Computed properties of ScAgTiS4 (Imma)

The starting structure is a calculated one from the Alexandria database (agm005059844).

Method
VASP relaxed the cell in r2SCAN, with PBE PAW potentials (S, Sc_sv, Ti_sv, Ag), a 500 eV cutoff, Gaussian smearing of 0.1 eV. That geometry also served for the hybrid HSE06 (VASP). A copy was also relaxed with PBEsol (VASP).

Computing times, on virtual CPUs of a shared AMD EPYC server
Method | k-points | One run
r2SCAN (VASP) | 6×6×6 | 2.6 min on 16 CPUs
PBEsol (VASP) | 6×6×6 | 3 min on 6 CPUs
r2SCAN+rVV10 (VASP) | 6×6×6 | 6.3 min on 6 CPUs
mTASK (VASP) | 6×6×6 | 37 min on 4 CPUs
HSE06 (VASP) | 3×3×3 | 14 min on 16 CPUs
One run is the wall time to compute the 14-atom cell from scratch, at fixed geometry with those k-points, plus any analysis of its bands, orbitals and charges, which differs between methods.

The formation energy's elemental references include the S8 molecule. Optical values are for the mean permittivity over polarisations, from direct transitions, broadened by 0.1 eV or more, and lack excitons, local fields and phonons. They have a k-mesh of their own (8×8×8), which can leave them a few per cent off. For HSE06 they come from the transitions of r2SCAN, all moved by the difference between the direct gaps, which can jump by a few tenths of an eV where that gap changes its k-point or its bands. The onset of absorption is not the band gap. In tests on known crystals, it was typically 23% too low in PBEsol and 8% too low in r2SCAN, but 9% too high with the hybrid HSE06.

Structure
The crystal is orthorhombic (Imma). Its primitive cell in extended XYZ format, in Å:
14
Lattice="-3.6382 3.7761 5.2607 3.6382 -3.7761 5.2607 3.6382 3.7761 -5.2607" pbc="T T T"
S 0 3.998 2.588
S 3.638 -0.222 2.673
S 3.638 3.555 -2.673
S 0 0.222 7.934
S 1.727 5.664 0.203
S 1.912 -1.888 5.058
S 1.912 1.888 5.464
S 1.727 1.888 -0.203
Sc 0 3.776 0
Sc 0 0 0
Ti 1.819 -1.888 2.63
Ti 1.819 1.888 -2.63
Ag 3.638 1.888 1.371
Ag 0 1.888 3.89

Properties
Property | Method and value
Band gap (eV) | r2SCAN gives 0.09, HSE06 gives 0.65, PBEsol gives 0.00
Formation energy (eV/atom) | r2SCAN gives −1.481, PBEsol gives −1.300
Volume per atom (Å³) | r2SCAN gives 20.65, PBEsol gives 19.90
Onset of strong absorption (10 per μm), in eV | r2SCAN gives 1.33, HSE06 gives 1.73
Reflectance at 589 nm (%) | r2SCAN gives 35.2, HSE06 gives 34.4, PBEsol gives 42.8

The r2SCAN gap is so narrow that the bands may be crossed or inverted.

Stability
At 0 K, the machine-learned potential PET-OMat-S finds it unstable, with imaginary vibration at the zone centre (down to 68i cm⁻¹).